Relaxed structures: Na2Mg2PAs

In Na2Mg2PAs, every Na atom was replaced by K, Rb or Cs. Each began in the structure of Na2Mg2PAs, and the atoms and the lattice relaxed within its symmetry.

K2Mg2PAs (P4mm), relaxed in PBEsol (Quantum ESPRESSO):
{"group": "P4mm", "cell": {"a": 4.465, "c": 7.611}, "sites": [["As", "1a", 0, 0, 0.4375], ["K", "1a", 0, 0, 0.9883], ["K", "1b", 0.5, 0.5, 0.2718], ["Mg", "2c", 0, 0.5, 0.6359], ["P", "1b", 0.5, 0.5, 0.8204]]}

K2Mg2PAs (P4mm), relaxed in LAK (VASP):
{"group": "P4mm", "cell": {"a": 4.484, "c": 7.658}, "sites": [["As", "1a", 0, 0, 0.4398], ["K", "1a", 0, 0, 0.988], ["K", "1b", 0.5, 0.5, 0.2709], ["Mg", "2c", 0, 0.5, 0.6364], ["P", "1b", 0.5, 0.5, 0.8184]]}

K2Mg2PAs (P4mm), relaxed in mBEEF (VASP):
{"group": "P4mm", "cell": {"a": 4.483, "c": 7.712}, "sites": [["As", "1a", 0, 0, 0.443], ["K", "1a", 0, 0, 0.9881], ["K", "1b", 0.5, 0.5, 0.2726], ["Mg", "2c", 0, 0.5, 0.6357], ["P", "1b", 0.5, 0.5, 0.8148]]}

Rb2Mg2PAs (P4mm), relaxed in PBEsol (Quantum ESPRESSO):
{"group": "P4mm", "cell": {"a": 4.522, "c": 7.957}, "sites": [["As", "1a", 0, 0, 0.4484], ["Mg", "2c", 0, 0.5, 0.6357], ["P", "1b", 0.5, 0.5, 0.8095], ["Rb", "1a", 0, 0, 0.9867], ["Rb", "1b", 0.5, 0.5, 0.2738]]}

Rb2Mg2PAs (P4mm), relaxed in LAK (VASP):
{"group": "P4mm", "cell": {"a": 4.544, "c": 8.048}, "sites": [["As", "1a", 0, 0, 0.4519], ["Mg", "2c", 0, 0.5, 0.6362], ["P", "1b", 0.5, 0.5, 0.8065], ["Rb", "1a", 0, 0, 0.9879], ["Rb", "1b", 0.5, 0.5, 0.2712]]}

Rb2Mg2PAs (P4mm), relaxed in mBEEF (VASP):
{"group": "P4mm", "cell": {"a": 4.538, "c": 8.126}, "sites": [["As", "1a", 0, 0, 0.455], ["Mg", "2c", 0, 0.5, 0.6354], ["P", "1b", 0.5, 0.5, 0.8029], ["Rb", "1a", 0, 0, 0.9857], ["Rb", "1b", 0.5, 0.5, 0.2753]]}

Cs2Mg2PAs (P4mm), relaxed in LAK (VASP):
{"group": "P4mm", "cell": {"a": 4.577, "c": 8.707}, "sites": [["As", "1a", 0, 0, 0.4675], ["Cs", "1a", 0, 0, 0.9856], ["Cs", "1b", 0.5, 0.5, 0.2737], ["Mg", "2c", 0, 0.5, 0.6359], ["P", "1b", 0.5, 0.5, 0.7914]]}

Cs2Mg2PAs (P4mm), relaxed in mBEEF (VASP):
{"group": "P4mm", "cell": {"a": 4.56, "c": 8.931}, "sites": [["As", "1a", 0, 0, 0.4723], ["Cs", "1a", 0, 0, 0.9761], ["Cs", "1b", 0.5, 0.5, 0.2854], ["Mg", "2c", 0, 0.5, 0.6351], ["P", "1b", 0.5, 0.5, 0.7859]]}
